Relaxed structures: YNbO4

In YNbO4, a fraction x of the Y atoms was replaced by Lu. Every composition used one cell of 12 atoms with 2 of these sites, and the atoms and the lattice relaxed.

YNbO4 (C2/c), relaxed in LDA (VASP):
{"group": "C2/c", "cell": {"a": 6.961, "b": 10.803, "c": 5.047, "beta": 131.31}, "sites": [["Nb", "4e", 0, 0.3951, 0.25], ["O", "8f", 0.162, 0.2864, 0.1625], ["O", "8f", 0.2462, 0.4703, 0.7142], ["Y", "4e", 0, 0.1296, 0.75]]}

YNbO4 (C2/c), relaxed in SCAN+rVV10 (VASP):
{"group": "C2/c", "cell": {"a": 7.065, "b": 10.929, "c": 5.078, "beta": 131.85}, "sites": [["Nb", "4e", 0, 0.3916, 0.25], ["O", "8f", 0.161, 0.2888, 0.1628], ["O", "8f", 0.2467, 0.468, 0.7018], ["Y", "4e", 0, 0.1286, 0.75]]}

YLuNb2O8 (C2), relaxed in PBEsol (our DFT code):
{"group": "C2", "cell": {"a": 6.969, "b": 10.841, "c": 5.041, "beta": 131.5}, "sites": [["Lu", "2b", 0, 0.1292, 0.5], ["Nb", "2a", 0, 0.3941, 0], ["Nb", "2b", 0, 0.6062, 0.5], ["O", "4c", 0.1579, 0.2877, 0.9071], ["O", "4c", 0.1638, 0.7107, 0.4139], ["O", "4c", 0.2472, 0.5321, 0.9614], ["O", "4c", 0.2482, 0.4693, 0.4586], ["Y", "2a", 0, 0.8709, 0]]}

YLuNb2O8 (C2), relaxed in r2SCAN (our DFT code):
{"group": "C2", "cell": {"a": 7.048, "b": 10.907, "c": 5.074, "beta": 131.98}, "sites": [["Lu", "2b", 0, 0.1284, 0.5], ["Nb", "2a", 0, 0.3913, 0], ["Nb", "2b", 0, 0.609, 0.5], ["O", "4c", 0.1595, 0.2879, 0.9087], ["O", "4c", 0.1656, 0.7103, 0.4156], ["O", "4c", 0.248, 0.5332, 0.956], ["O", "4c", 0.249, 0.4684, 0.4527], ["Y", "2a", 0, 0.8716, 0]]}

YLuNb2O8 (C2), relaxed in LDA (VASP):
{"group": "C2", "cell": {"a": 6.936, "b": 10.741, "c": 5.033, "beta": 131.54}, "sites": [["Lu", "2b", 0, 0.1295, 0.5], ["Nb", "2a", 0, 0.3942, 0], ["Nb", "2b", 0, 0.6061, 0.5], ["O", "4c", 0.1611, 0.2849, 0.9093], ["O", "4c", 0.167, 0.7135, 0.4163], ["O", "4c", 0.2473, 0.5305, 0.9674], ["O", "4c", 0.2484, 0.4709, 0.4646], ["Y", "2a", 0, 0.8706, 0]]}

YLuNb2O8 (C2), relaxed in SCAN+rVV10 (VASP):
{"group": "C2", "cell": {"a": 7.027, "b": 10.843, "c": 5.059, "beta": 132.04}, "sites": [["Lu", "2b", 0, 0.1285, 0.5], ["Nb", "2a", 0, 0.3909, 0], ["Nb", "2b", 0, 0.6094, 0.5], ["O", "4c", 0.1601, 0.2869, 0.9097], ["O", "4c", 0.1665, 0.7112, 0.4171], ["O", "4c", 0.2477, 0.5328, 0.9561], ["O", "4c", 0.249, 0.4689, 0.4528], ["Y", "2a", 0, 0.8716, 0]]}

LuNbO4 (C2/c), relaxed in SCAN+rVV10 (VASP):
{"group": "C2/c", "cell": {"a": 6.995, "b": 10.757, "c": 5.038, "beta": 132.22}, "sites": [["Lu", "4e", 0, 0.1283, 0.75], ["Nb", "4e", 0, 0.3898, 0.25], ["O", "8f", 0.166, 0.2869, 0.1644], ["O", "8f", 0.2499, 0.4682, 0.7071]]}
